Relaxed structures: Hf2MoPb

In Hf2MoPb, a fraction x of the Mo atoms was replaced by W. Every composition used one cell of 16 atoms with 4 of these sites, and the atoms and the lattice relaxed.

Hf2MoPb (P4/mmm), relaxed in PBEsol (VASP):
{"group": "P4/mmm", "cell": {"a": 3.475, "c": 6.61}, "sites": [["Hf", "2g", 0, 0, 0.2233], ["Mo", "1c", 0.5, 0.5, 0], ["Pb", "1d", 0.5, 0.5, 0.5]]}

Hf8Mo3WPb4 (I4/mmm), relaxed in PBEsol (VASP):
{"group": "I4/mmm", "cell": {"a": 6.95, "c": 13.226}, "sites": [["Hf", "16m", 0.25, 0.25, 0.1118], ["Mo", "2a", 0, 0, 0], ["Mo", "4c", 0, 0.5, 0], ["Pb", "4d", 0, 0.5, 0.25], ["Pb", "4e", 0, 0, 0.2497], ["W", "2b", 0, 0, 0.5]]}

Hf4MoWPb2 (P4/mmm), relaxed in PBEsol (VASP):
{"group": "P4/mmm", "cell": {"a": 4.916, "c": 6.61}, "sites": [["Hf", "4i", 0, 0.5, 0.2242], ["Mo", "1c", 0.5, 0.5, 0], ["Pb", "1b", 0, 0, 0.5], ["Pb", "1d", 0.5, 0.5, 0.5], ["W", "1a", 0, 0, 0]]}

Hf8MoW3Pb4 (I4/mmm), relaxed in PBEsol (VASP):
{"group": "I4/mmm", "cell": {"a": 6.95, "c": 13.246}, "sites": [["Hf", "16m", 0.25, 0.25, 0.3878], ["Mo", "2a", 0, 0, 0], ["Pb", "4d", 0, 0.5, 0.25], ["Pb", "4e", 0, 0, 0.2497], ["W", "2b", 0, 0, 0.5], ["W", "4c", 0, 0.5, 0]]}

Hf2WPb (P4/mmm), relaxed in r2SCAN (VASP):
{"group": "P4/mmm", "cell": {"a": 3.515, "c": 6.597}, "sites": [["Hf", "2g", 0, 0, 0.227], ["Pb", "1d", 0.5, 0.5, 0.5], ["W", "1c", 0.5, 0.5, 0]]}

Hf2WPb (P4/mmm), relaxed in PBEsol (VASP):
{"group": "P4/mmm", "cell": {"a": 3.473, "c": 6.638}, "sites": [["Hf", "2g", 0, 0, 0.2245], ["Pb", "1d", 0.5, 0.5, 0.5], ["W", "1c", 0.5, 0.5, 0]]}
